WCrP2I2 (P-6m2)

This crystal was built from WMoP2Cl2 (P-6m2; itself made from MoS2 by substitution) by replacing Cl by I, then replacing Mo by Cr.

The geometry is from rev-vdW-DF2 (VASP, 500 eV cutoff) under symmetry constraints. Values from LDA (GPAW) follow a separate relaxation.

Computing times, on virtual CPUs of a shared server
Method | k-points | One run
rev-vdW-DF2 (VASP) | 13×13×3 | not given
LDA (GPAW) | 13×13×3 | 97 s on 2 CPUs
r2SCAN+rVV10 (VASP) | 13×13×3 | not given
One run is the wall time to compute the 6-atom cell from scratch, at fixed geometry with those k-points, plus any analysis of its bands, orbitals and charges, which differs between methods.

A machine-learned potential finds that this structure, once disturbed, distorts and gains at least 269 meV per atom. The density of states is a broadened average over interpolated bands, and can be 20% or more from the value at the Fermi level itself. The properties listed below are for a state with no moment on Cr. The formation energy's elemental references include the I2 molecule and orthorhombic P.

data_WCrP2I2
_symmetry_space_group_name_H-M 'P-6m2'
_symmetry_Int_Tables_number 187
_cell_length_a 3.353
_cell_length_b 3.353
_cell_length_c 12.314
_cell_angle_alpha 90
_cell_angle_beta 90
_cell_angle_gamma 120
loop_
_atom_site_label
_atom_site_fract_x
_atom_site_fract_y
_atom_site_fract_z
P1 0.3333 0.6667 0.1018
I1 0.6667 0.3333 0.3331
Cr1 0.6667 0.3333 0
W1 0.3333 0.6667 0.5

In rev-vdW-DF2 it is unstable against its elements.

Property | Method and value
Formation energy (eV/atom) | rev-vdW-DF2 gives 0.224
Volume per atom (Å³) | rev-vdW-DF2 gives 19.99, LDA gives 18.89
Density of states at E_F (states/eV per atom) | rev-vdW-DF2 gives 0.66, LDA gives 0.55

It has no band gap in rev-vdW-DF2, and the states at the Fermi level are mainly W d and Cr d.